Relaxed structures: CaSiO3

In CaSiO3, one Si atom in 6 (site 2 of 3) was replaced by Pd or Pb. All runs used one cell of 30 atoms, in which the atoms and the lattice relaxed.

CaSiO3 (P-1), relaxed in TM (VASP):
{"group": "P-1", "cell": {"a": 6.643, "b": 6.684, "c": 9.245, "alpha": 70.18, "beta": 83.09, "gamma": 76.1}, "sites": [["Ca", "2i", 0.0701, 0.4274, 0.333], ["Ca", "2i", 0.2391, 0.2532, 0.0015], ["Ca", "2i", 0.4078, 0.7746, 0.3563], ["O", "2i", 0.0392, 0.7333, 0.4066], ["O", "2i", 0.1265, 0.601, 0.0583], ["O", "2i", 0.1345, 0.115, 0.2652], ["O", "2i", 0.1405, 0.0075, 0.8616], ["O", "2i", 0.2561, 0.8999, 0.6105], ["O", "2i", 0.2711, 0.4679, 0.7436], ["O", "2i", 0.3846, 0.846, 0.097], ["O", "2i", 0.4043, 0.3892, 0.4071], ["O", "2i", 0.4609, 0.6904, 0.8652], ["Si", "2i", 0.0488, 0.0198, 0.6966], ["Si", "2i", 0.2712, 0.775, 0.9846], ["Si", "2i", 0.3998, 0.657, 0.7068]]}

Pb substituting for Si (site 2 of 3) in CaSiO3 (P-1), 1 in 6, relaxed in HSE06 (VASP):
30
Lattice="6.8564 0.1209 -0.0649 1.761 6.6067 -0.0633 1.0619 3.0702 8.8043" pbc="T T T"
Si 5.437 1.649 0.009
Pb 3.21 5.001 0.067
O 1.704 3.901 0.669
O 4.584 6.178 0.863
O 4.488 2.611 1.039
O 6.082 0.523 1.093
O 6.2 4.294 2.202
O 1.317 1.492 2.374
Si 5.061 3.211 2.484
Si 8.529 7.48 2.515
Ca 1.513 3.737 3.026
Ca 4.44 6.232 3.143
O 5.67 1.895 3.292
O 3.903 3.845 3.399
O 1.914 6.04 3.459
O 5.675 5.896 5.114
O 7.628 3.707 5.156
O 3.951 7.886 5.334
Ca 5.236 3.595 5.625
Ca 8.052 5.986 5.785
Si 1.117 2.317 6.147
Si 4.657 6.605 6.143
O 8.37 8.248 6.377
O 3.481 5.59 6.571
O 5.508 7.246 7.383
O 1.882 2.869 7.491
O 5.506 3.924 7.857
O 7.666 5.598 8.159
Ca 3.066 4.731 8.732
Ca 7.58 8.074 8.695

Pb substituting for Si (site 2 of 3) in CaSiO3 (P-1), 1 in 6, relaxed in PBEsol (VASP):
30
Lattice="6.8175 0.1029 -0.0702 1.7341 6.5682 -0.09 1.0413 3.0171 8.7338" pbc="T T T"
Si 5.392 1.614 -0.025
Pb 3.197 4.968 0.078
O 1.658 3.869 0.653
O 4.581 6.176 0.862
O 4.397 2.567 0.995
O 7.745 7.041 0.987
O 6.16 4.251 2.137
O 1.294 1.491 2.358
Si 4.994 3.188 2.436
Si 8.435 7.414 2.479
Ca 1.479 3.718 2.984
Ca 4.372 6.211 3.128
O 5.58 1.867 3.285
O 3.836 3.847 3.353
O 1.876 5.994 3.444
O 5.649 5.785 5.05
O 7.575 3.644 5.086
O 3.953 7.808 5.238
Ca 5.206 3.493 5.528
Ca 7.996 5.893 5.734
Si 1.121 2.266 6.089
Si 4.639 6.519 6.087
O 8.3 8.132 6.283
O 3.432 5.536 6.534
O 5.521 7.18 7.312
O 1.881 2.842 7.44
O 5.446 3.827 7.736
O 7.62 5.519 8.078
Ca 7.518 7.996 8.589
Ca 3.04 4.665 8.665

Pb substituting for Si (site 2 of 3) in CaSiO3 (P-1), 1 in 6, relaxed in r2SCAN (VASP):
30
Lattice="6.823 0.1073 -0.0607 1.7392 6.5899 -0.0954 1.0566 3.0172 8.7663" pbc="T T T"
Si 5.401 1.62 -0.003
Pb 3.184 5.01 0.07
O 1.667 3.889 0.647
O 4.581 6.196 0.851
O 4.424 2.572 1.018
O 6.034 0.488 1.091
O 6.141 4.27 2.168
O 1.295 1.491 2.365
Si 4.999 3.191 2.459
Si 8.455 7.442 2.487
Ca 1.481 3.73 2.993
Ca 4.413 6.232 3.133
O 5.603 1.876 3.286
O 3.845 3.834 3.374
O 1.88 6.022 3.435
O 7.592 3.636 5.117
O 5.673 5.82 5.078
O 3.96 7.819 5.27
Ca 5.189 3.506 5.568
Ca 8.017 5.903 5.757
Si 1.132 2.267 6.108
Si 4.657 6.539 6.104
O 8.336 8.158 6.319
O 3.471 5.533 6.531
O 5.508 7.193 7.34
O 1.898 2.841 7.448
O 5.474 3.843 7.795
O 7.629 5.524 8.126
Ca 7.528 8.006 8.622
Ca 3.075 4.677 8.692
